Hexagonal ReMoP2 from first principles

This crystal was modelled from WMoP2 (P-6m2; itself made from MoP by substitution) by replacing W by Re.

Method
Structure relaxed by PBEsol in the program VASP. Relaxed separately: the machine-learned potential SevenNet-0.

Computing times, on virtual CPUs of a shared server
Method | k-points | One run
PBEsol (VASP) | 14×14×6 | 80 s on 1 CPU
SevenNet-0 | n/a | under 1 s on 1 CPU
One run is the wall time to compute the 4-atom cell from scratch, at fixed geometry with those k-points, plus any analysis of its bands, orbitals and charges, which differs between methods.

The density of states is a broadened average over interpolated bands, and can be 20% or more from the value at the Fermi level itself. The formation energy's elemental references include orthorhombic P. The Fermi velocity is from interpolated bands, which at times puts it 10 to 20% too low.

Properties
Property | PBEsol | SevenNet-0
Formation energy (eV/atom) | −0.492 | −0.359
Volume per atom (Å³) | 14.07 | 14.46
Bulk modulus (GPa) | n/a | 172
Density of states at E_F (states/eV per atom) | 0.37 | n/a
Mean Fermi velocity (10⁵ m/s) | 5.7 | n/a

It has no band gap in PBEsol, and the states at the Fermi level are mainly Re d and Mo d.

Stability
At 0 K, SevenNet-0 finds it unstable, with imaginary vibration at the zone centre (down to 69i cm⁻¹).

Structure
The crystal is hexagonal (P-6m2). Its primitive cell in POSCAR format:
ReMoP2
1.0
3.2442 0 0
-1.6221 2.8095 0
0 0 6.1732
P Mo Re
2 1 1
Direct
0.3333 0.6667 0.2471
0.3333 0.6667 0.7529
0 0 0.5
0 0 0